Relaxed structures: Ge5Si

Films of Ge5Si with (100) faces were cut to different thicknesses. Hydrogen caps every broken bond. Indices refer to the conventional cell of the ordered crystal (Imm2). On the cubic axes of the simpler crystal in which Si and Ge aren't told apart, (100) is of the type {110}. The in-plane lattice was held at the bulk's, and all atoms relaxed.

Ge5Si (Imm2), relaxed in PBE (GPAW):
{"group": "Imm2", "cell": {"a": 4.042, "b": 12.116, "c": 5.707}, "sites": [["Ge", "2b", 0, 0.5, 0.0082], ["Ge", "4d", 0, 0.1638, 0.9961], ["Ge", "4d", 0, 0.3338, 0.7499], ["Si", "2a", 0, 0, 0.7499]]}

The (100) surface of Ge5Si (Imm2), 4.0 Å film, hydrogen-capped, relaxed in PBE (GPAW):
24
Lattice="12.1271 0 0 0 5.6981 0 0 0 17.5974" pbc="T T F"
H 0 1.942 6.539
H 2.003 5.137 6.53
H 10.124 5.137 6.53
H 4.079 1.987 6.551
H 8.048 1.987 6.551
H 6.064 5.132 6.623
Ge 0 2.835 7.824
Ge 4.075 2.89 7.83
Ge 8.052 2.89 7.83
Ge 2.019 4.247 7.818
Ge 10.108 4.247 7.818
Si 6.064 4.252 7.845
Ge 1.989 0.041 9.767
Ge 10.138 0.041 9.767
Si 0 1.402 9.753
Ge 4.045 1.398 9.779
Ge 8.082 1.398 9.779
Ge 6.064 5.685 9.773
H 0 2.283 10.974
H 1.985 4.836 11.047
H 10.142 4.836 11.047
H 4.06 2.288 11.067
H 8.067 2.288 11.067
H 6.064 4.791 11.059

The (100) surface of Ge5Si (Imm2), 4.0 Å film, hydrogen-capped, relaxed in LDA (CP2K):
24
Lattice="11.7796 0 0 0 5.5478 0 0 0 17.5974" pbc="T T F"
H 0 1.888 6.59
H 3.963 1.906 6.623
H 7.817 1.906 6.623
H 1.962 5.019 6.59
H 9.818 5.019 6.59
H 5.89 5.028 6.672
Ge 0 2.765 7.833
Ge 1.964 4.142 7.833
Ge 9.815 4.142 7.833
Ge 3.951 2.799 7.855
Ge 7.829 2.799 7.855
Si 5.89 4.142 7.875
Ge 1.939 0.025 9.742
Ge 9.841 0.025 9.742
Si 0 1.368 9.722
Ge 3.926 1.369 9.765
Ge 7.854 1.369 9.765
Ge 5.89 5.539 9.764
H 0 2.254 10.925
H 3.928 2.245 11.007
H 7.851 2.245 11.007
H 1.927 4.68 10.974
H 5.89 4.662 11.007
H 9.853 4.68 10.974

The (100) surface of Ge5Si (Imm2), 6.1 Å film, hydrogen-capped, relaxed in PBE (GPAW):
30
Lattice="12.1271 0 0 0 5.6981 0 0 0 19.6185" pbc="T T F"
H 4.077 1.99 6.538
H 8.05 1.99 6.538
H 1.987 5.137 6.535
H 10.14 5.137 6.535
H 0 1.921 6.575
H 6.064 5.147 6.625
Ge 4.077 2.889 7.823
Ge 8.05 2.889 7.823
Ge 2.017 4.249 7.827
Ge 10.11 4.249 7.827
Si 6.064 4.259 7.842
Ge 0 2.828 7.854
Ge 1.994 0.025 9.809
Ge 10.133 0.025 9.809
Si 0 1.412 9.809
Ge 4.05 1.422 9.809
Ge 8.077 1.422 9.809
Ge 6.064 5.659 9.809
Ge 0 2.828 11.764
Ge 4.077 2.889 11.796
Ge 8.05 2.889 11.796
Ge 2.017 4.249 11.791
Ge 10.11 4.249 11.791
Si 6.064 4.259 11.776
H 0 1.922 13.044
H 6.064 5.148 12.993
H 4.077 1.99 13.08
H 8.05 1.99 13.08
H 1.987 5.137 13.083
H 10.14 5.137 13.083

The (100) surface of Ge5Si (Imm2), 6.1 Å film, hydrogen-capped, relaxed in LDA (CP2K):
30
Lattice="11.7796 0 0 0 5.5478 0 0 0 19.6185" pbc="T T F"
H 3.949 1.911 6.637
H 7.83 1.911 6.637
H 1.934 5.024 6.635
H 9.846 5.024 6.635
H 0 1.864 6.664
H 5.89 5.038 6.688
Ge 0 2.755 7.899
Ge 3.95 2.802 7.872
Ge 7.83 2.802 7.872
Ge 1.959 4.143 7.877
Si 5.89 4.147 7.889
Ge 9.821 4.143 7.877
Ge 1.942 0.015 9.809
Ge 9.837 0.015 9.809
Si 0 1.375 9.809
Ge 3.931 1.386 9.809
Ge 7.849 1.386 9.809
Ge 5.89 5.519 9.809
Ge 0 2.755 11.72
Ge 3.95 2.802 11.746
Ge 7.83 2.802 11.746
Ge 1.959 4.143 11.742
Si 5.89 4.147 11.729
Ge 9.821 4.143 11.742
H 5.89 5.038 12.93
H 0 1.864 12.955
H 3.949 1.911 12.981
H 7.83 1.911 12.981
H 1.934 5.024 12.983
H 9.846 5.024 12.983

The (100) surface of Ge5Si (Imm2), 8.1 Å film, hydrogen-capped, relaxed in PBE (GPAW):
36
Lattice="12.1271 0 0 0 5.6981 0 0 0 21.6396" pbc="T T F"
H 4.087 1.995 6.537
H 8.04 1.995 6.537
H 1.988 5.131 6.526
H 10.139 5.131 6.526
H 0 1.913 6.581
H 6.064 5.16 6.647
Ge 4.08 2.891 7.825
Ge 8.048 2.891 7.825
Ge 2.017 4.247 7.822
Ge 10.11 4.247 7.822
Ge 0 2.827 7.856
Si 6.064 4.263 7.858
Ge 1.992 0.023 9.808
Ge 10.135 0.023 9.808
Si 0 1.417 9.817
Ge 4.048 1.424 9.816
Ge 8.079 1.424 9.816
Ge 6.064 5.656 9.834
Ge 0 2.807 11.806
Ge 4.072 2.872 11.832
Ge 8.055 2.872 11.832
Ge 2.015 4.273 11.824
Si 6.064 4.266 11.822
Ge 10.112 4.273 11.824
Ge 1.984 0.042 13.814
Ge 10.143 0.042 13.814
Si 0 1.414 13.781
Ge 4.046 1.398 13.817
Ge 8.081 1.398 13.817
Ge 6.064 5.676 13.783
H 0 2.311 14.992
H 4.076 2.282 15.113
H 8.051 2.282 15.113
H 1.976 4.844 15.102
H 6.064 4.762 15.058
H 10.151 4.844 15.102

The (100) surface of Ge5Si (Imm2), 8.1 Å film, hydrogen-capped, relaxed in LDA (CP2K):
36
Lattice="11.7796 0 0 0 5.5478 0 0 0 21.6396" pbc="T T F"
H 0 1.855 6.7
H 3.955 1.914 6.666
H 7.824 1.914 6.666
H 1.934 5.02 6.657
H 5.89 5.047 6.73
H 9.846 5.02 6.657
Ge 0 2.755 7.929
Ge 3.952 2.803 7.902
Ge 7.828 2.803 7.902
Ge 1.959 4.142 7.901
Ge 9.821 4.142 7.901
Si 5.89 4.15 7.928
Ge 1.94 0.015 9.837
Ge 9.839 0.015 9.837
Si 0 1.381 9.847
Ge 3.93 1.387 9.843
Ge 7.85 1.387 9.843
Ge 5.89 5.516 9.855
Ge 0 2.742 11.785
Ge 3.95 2.789 11.802
Ge 7.83 2.789 11.802
Ge 1.96 4.161 11.797
Si 5.89 4.155 11.793
Ge 9.819 4.161 11.797
Ge 1.938 0.029 13.738
Ge 9.842 0.029 13.738
Si 0 1.377 13.712
Ge 3.931 1.369 13.738
Ge 7.848 1.369 13.738
Ge 5.89 5.529 13.71
H 0 2.273 14.909
H 5.89 4.629 14.939
H 3.956 2.246 14.982
H 7.824 2.246 14.982
H 1.934 4.688 14.974
H 9.845 4.688 14.974
